Relaxed structures: Ga2Al2AsSb3

In Ga2Al2AsSb3, one Ga atom in 8 (site 4 of 4) was replaced by Ge or Pb. All runs used one cell of 32 atoms, in which the atoms and the lattice relaxed.

Ge substituting for Ga (site 4 of 4) in Ga2Al2AsSb3 (Pm), 1 in 8, relaxed in r2SCAN:
32
Lattice="0 8.5285 0 8.6814 0 0.0124 -0.0173 4.2643 -11.9683" pbc="T T T"
Ga 0.043 4.259 -11.919
Ga 0.043 8.534 -11.919
Sb 4.4 6.396 -10.507
As 8.614 6.396 -10.533
As 0.022 10.661 -10.531
Sb 4.303 10.661 -10.512
Ge 2.072 6.396 -9.16
Al 6.63 6.396 -9.093
Ga 2.06 10.661 -9.095
Al 6.621 10.661 -9.112
Sb 2.141 4.261 -7.521
Sb 6.538 4.262 -7.518
Sb 2.141 8.532 -7.521
Sb 6.538 8.53 -7.518
Al 0.002 4.277 -5.964
Al 4.33 4.273 -6
Al 0.002 8.516 -5.964
Al 4.33 8.519 -6
Sb 0.045 2.132 -4.421
Sb 4.297 2.132 -4.415
Sb 0.038 6.396 -4.397
Sb 4.29 6.396 -4.403
Ga 6.523 2.132 -2.971
Ga 6.511 6.396 -2.965
Al 2.151 2.132 -2.781
Al 2.15 6.396 -2.763
As 2.127 4.256 -1.41
Sb 6.514 4.266 -1.437
As 2.127 8.537 -1.41
Sb 6.514 8.527 -1.437
Ga 4.232 4.263 -0.068
Ga 4.232 8.529 -0.068

Ge substituting for Ga (site 4 of 4) in Ga2Al2AsSb3 (Pm), 1 in 8, relaxed in PBEsol:
32
Lattice="0 8.5159 0 8.6711 0 0.0056 -0.0079 4.2579 -11.9014" pbc="T T T"
Ga 0.063 4.253 -11.85
Ga 0.063 8.521 -11.85
Sb 4.386 6.387 -10.452
As 8.639 6.387 -10.482
As 0.033 10.645 -10.482
Sb 4.307 10.645 -10.456
Ge 2.076 6.387 -9.091
Al 6.636 6.387 -9.051
Ga 2.063 10.645 -9.054
Al 6.626 10.645 -9.077
Sb 2.135 4.25 -7.479
Sb 6.531 4.254 -7.489
Sb 2.135 8.524 -7.479
Sb 6.531 8.52 -7.489
Al 4.331 4.274 -5.974
Al 4.331 8.5 -5.974
Al -0.003 4.275 -5.928
Al -0.003 8.499 -5.928
Sb 0.048 2.129 -4.397
Sb 4.296 2.129 -4.403
Sb 0.036 6.387 -4.36
Sb 4.297 6.387 -4.374
Ga 6.515 2.129 -2.964
Ga 6.507 6.387 -2.929
Al 2.158 2.129 -2.775
Al 2.157 6.387 -2.752
As 2.125 4.249 -1.41
Sb 6.505 4.247 -1.419
As 2.125 8.525 -1.41
Sb 6.505 8.527 -1.419
Ga 4.219 4.259 -0.076
Ga 4.219 8.515 -0.076

Pb substituting for Ga (site 4 of 4) in Ga2Al2AsSb3 (Pm), 1 in 8, relaxed in r2SCAN:
32
Lattice="0 8.5809 0 8.7019 0 0.0161 -0.0226 4.2904 -12.0744" pbc="T T T"
Ga -0.001 8.627 -12.059
Ga -0.001 12.825 -12.059
Sb 4.587 6.436 -10.761
As 8.425 6.436 -10.784
As 0.017 10.726 -10.606
Sb 4.297 10.726 -10.58
Pb 2.073 6.436 -9.308
Al 6.63 10.726 -9.178
Al 6.638 6.436 -9.13
Ga 2.056 10.726 -9.14
Sb 6.559 4.279 -7.565
Sb 6.559 8.592 -7.565
Sb 2.156 4.175 -7.479
Sb 2.156 8.696 -7.479
Al -0.001 4.266 -5.979
Al 4.357 4.262 -6.009
Al -0.001 8.606 -5.979
Al 4.357 8.609 -6.009
Sb 0.063 6.436 -4.47
Sb 4.282 6.436 -4.468
Sb 0.013 2.145 -4.395
Sb 4.336 2.145 -4.386
Ga 6.531 6.436 -3.086
Ga 6.535 2.145 -2.916
Al 2.154 2.145 -2.785
Al 2.153 6.436 -2.787
Sb 6.524 4.358 -1.498
Sb 6.524 8.514 -1.498
As 2.128 4.289 -1.414
As 2.128 8.582 -1.414
Ga 4.264 4.339 -0.099
Ga 4.264 8.532 -0.099

Pb substituting for Ga (site 4 of 4) in Ga2Al2AsSb3 (Pm), 1 in 8, relaxed in PBEsol:
32
Lattice="0 8.5651 0 8.6945 0 0.0104 -0.0148 4.2825 -12.0131" pbc="T T T"
Ga 0.021 8.609 -11.996
Ga 0.021 12.804 -11.996
Sb 4.56 6.424 -10.713
As 8.485 6.424 -10.724
As 0.026 10.706 -10.566
Sb 4.299 10.706 -10.533
Pb 2.091 6.424 -9.205
Al 6.633 10.706 -9.151
Al 6.647 6.424 -9.108
Ga 2.056 10.706 -9.117
Sb 6.552 4.272 -7.546
Sb 6.552 8.576 -7.546
Sb 2.152 4.142 -7.429
Sb 2.152 8.706 -7.429
Al 4.365 4.257 -5.983
Al 4.365 8.591 -5.983
Al 8.68 4.259 -5.938
Al 8.68 8.589 -5.938
Sb 0.007 2.141 -4.369
Sb 4.34 2.141 -4.368
Sb 0.061 6.424 -4.443
Sb 4.287 6.424 -4.444
Ga 6.529 6.424 -3.058
Ga 6.528 2.141 -2.896
Al 2.158 2.141 -2.783
Al 2.157 6.424 -2.782
Sb 6.517 4.343 -1.475
Sb 6.517 8.505 -1.475
As 2.124 4.282 -1.42
As 2.124 8.566 -1.42
Ga 4.247 4.334 -0.111
Ga 4.247 8.513 -0.111
